Relaxed structures: MgCdTe2

A uniaxial stress strained MgCdTe2 along [0001]. Positive strain is tensile. Indices refer to the conventional cell of the ordered crystal (R3m). On the cubic axes of the simpler crystal in which Mg and Cd aren't told apart, [0001] is of the type <111>. The atoms and the rest of the lattice relaxed, so that the only stress is the imposed one.

MgCdTe2 (R3m), relaxed in HSE06 (VASP):
{"group": "R3m", "cell": {"a": 4.608, "c": 22.512}, "sites": [["Cd", "3a", 0, 0, 0.5013], ["Mg", "3a", 0, 0, 0.0001], ["Te", "3a", 0, 0, 0.1243], ["Te", "3a", 0, 0, 0.6275]]}

MgCdTe2 (R3m), relaxed in BEEF-vdW (VASP):
{"group": "R3m", "cell": {"a": 4.675, "c": 22.845}, "sites": [["Cd", "3a", 0, 0, 0.4985], ["Mg", "3a", 0, 0, 0.0002], ["Te", "3a", 0, 0, 0.3719], ["Te", "3a", 0, 0, 0.8763]]}

MgCdTe2 (R3m), -1% uniaxial strain along [0001], relaxed in HSE06 (VASP):
{"group": "R3m", "cell": {"a": 4.621, "c": 22.287}, "sites": [["Cd", "3a", 0, 0, 0.5009], ["Mg", "3a", 0, 0, 0.9996], ["Te", "3a", 0, 0, 0.1246], ["Te", "3a", 0, 0, 0.6281]]}

MgCdTe2 (R3m), -1% uniaxial strain along [0001], relaxed in PBEsol (Quantum ESPRESSO):
{"group": "R3m", "cell": {"a": 4.594, "c": 22.127}, "sites": [["Cd", "3a", 0, 0, 0.5008], ["Mg", "3a", 0, 0, 0.9996], ["Te", "3a", 0, 0, 0.1251], ["Te", "3a", 0, 0, 0.6277]]}

MgCdTe2 (R3m), -1% uniaxial strain along [0001], relaxed in r2SCAN (VASP):
{"group": "R3m", "cell": {"a": 4.62, "c": 22.277}, "sites": [["Cd", "3a", 0, 0, 0.5009], ["Mg", "3a", 0, 0, 0.9995], ["Te", "3a", 0, 0, 0.1246], ["Te", "3a", 0, 0, 0.6281]]}

MgCdTe2 (R3m), -1% uniaxial strain along [0001], relaxed in BEEF-vdW (VASP):
{"group": "R3m", "cell": {"a": 4.688, "c": 22.616}, "sites": [["Cd", "3a", 0, 0, 0.5011], ["Mg", "3a", 0, 0, 0.9994], ["Te", "3a", 0, 0, 0.1241], ["Te", "3a", 0, 0, 0.6286]]}

MgCdTe2 (R3m), -2% uniaxial strain along [0001], relaxed in HSE06 (VASP):
{"group": "R3m", "cell": {"a": 4.634, "c": 22.061}, "sites": [["Cd", "3a", 0, 0, 0.4996], ["Mg", "3a", 0, 0, 0.0008], ["Te", "3a", 0, 0, 0.3714], ["Te", "3a", 0, 0, 0.875]]}

MgCdTe2 (R3m), -2% uniaxial strain along [0001], relaxed in PBEsol (Quantum ESPRESSO):
{"group": "R3m", "cell": {"a": 4.608, "c": 21.903}, "sites": [["Cd", "3a", 0, 0, 0.4997], ["Mg", "3a", 0, 0, 0.0009], ["Te", "3a", 0, 0, 0.3717], ["Te", "3a", 0, 0, 0.8745]]}

MgCdTe2 (R3m), -2% uniaxial strain along [0001], relaxed in r2SCAN (VASP):
{"group": "R3m", "cell": {"a": 4.634, "c": 22.052}, "sites": [["Cd", "3a", 0, 0, 0.5005], ["Mg", "3a", 0, 0, 0.999], ["Te", "3a", 0, 0, 0.125], ["Te", "3a", 0, 0, 0.6287]]}

MgCdTe2 (R3m), -2% uniaxial strain along [0001], relaxed in BEEF-vdW (VASP):
{"group": "R3m", "cell": {"a": 4.701, "c": 22.387}, "sites": [["Cd", "3a", 0, 0, 0.4993], ["Mg", "3a", 0, 0, 0.0011], ["Te", "3a", 0, 0, 0.3709], ["Te", "3a", 0, 0, 0.8756]]}

MgCdTe2 (R3m), -3% uniaxial strain along [0001], relaxed in HSE06 (VASP):
{"group": "R3m", "cell": {"a": 4.647, "c": 21.836}, "sites": [["Cd", "3a", 0, 0, 0.5], ["Mg", "3a", 0, 0, 0.9987], ["Te", "3a", 0, 0, 0.1254], ["Te", "3a", 0, 0, 0.6292]]}

MgCdTe2 (R3m), -3% uniaxial strain along [0001], relaxed in PBEsol (Quantum ESPRESSO):
{"group": "R3m", "cell": {"a": 4.622, "c": 21.68}, "sites": [["Cd", "3a", 0, 0, 0.5001], ["Mg", "3a", 0, 0, 0.0015], ["Te", "3a", 0, 0, 0.371], ["Te", "3a", 0, 0, 0.8741]]}

MgCdTe2 (R3m), -3% uniaxial strain along [0001], relaxed in r2SCAN (VASP):
{"group": "R3m", "cell": {"a": 4.647, "c": 21.827}, "sites": [["Cd", "3a", 0, 0, 0.5], ["Mg", "3a", 0, 0, 0.0015], ["Te", "3a", 0, 0, 0.3707], ["Te", "3a", 0, 0, 0.8746]]}

MgCdTe2 (R3m), -3% uniaxial strain along [0001], relaxed in BEEF-vdW (VASP):
{"group": "R3m", "cell": {"a": 4.714, "c": 22.159}, "sites": [["Cd", "3a", 0, 0, 0.5003], ["Mg", "3a", 0, 0, 0.9984], ["Te", "3a", 0, 0, 0.1248], ["Te", "3a", 0, 0, 0.6297]]}

MgCdTe2 (R3m), -3% uniaxial strain along [0001], other dimensions held, relaxed in HSE06 (VASP):
{"group": "R3m", "cell": {"a": 4.608, "c": 21.836}, "sites": [["Cd", "3a", 0, 0, 0.5003], ["Mg", "3a", 0, 0, 0.9989], ["Te", "3a", 0, 0, 0.1251], ["Te", "3a", 0, 0, 0.629]]}

MgCdTe2 (R3m), -3% uniaxial strain along [0001], other dimensions held, relaxed in PBEsol (Quantum ESPRESSO):
{"group": "R3m", "cell": {"a": 4.58, "c": 21.68}, "sites": [["Cd", "3a", 0, 0, 0.5002], ["Mg", "3a", 0, 0, 0.9987], ["Te", "3a", 0, 0, 0.1255], ["Te", "3a", 0, 0, 0.6287]]}

MgCdTe2 (R3m), -3% uniaxial strain along [0001], other dimensions held, relaxed in r2SCAN (VASP):
{"group": "R3m", "cell": {"a": 4.607, "c": 21.827}, "sites": [["Cd", "3a", 0, 0, 0.5004], ["Mg", "3a", 0, 0, 0.9987], ["Te", "3a", 0, 0, 0.125], ["Te", "3a", 0, 0, 0.6291]]}

MgCdTe2 (R3m), -3% uniaxial strain along [0001], other dimensions held, relaxed in BEEF-vdW (VASP):
{"group": "R3m", "cell": {"a": 4.675, "c": 22.159}, "sites": [["Cd", "3a", 0, 0, 0.5006], ["Mg", "3a", 0, 0, 0.9986], ["Te", "3a", 0, 0, 0.1245], ["Te", "3a", 0, 0, 0.6295]]}
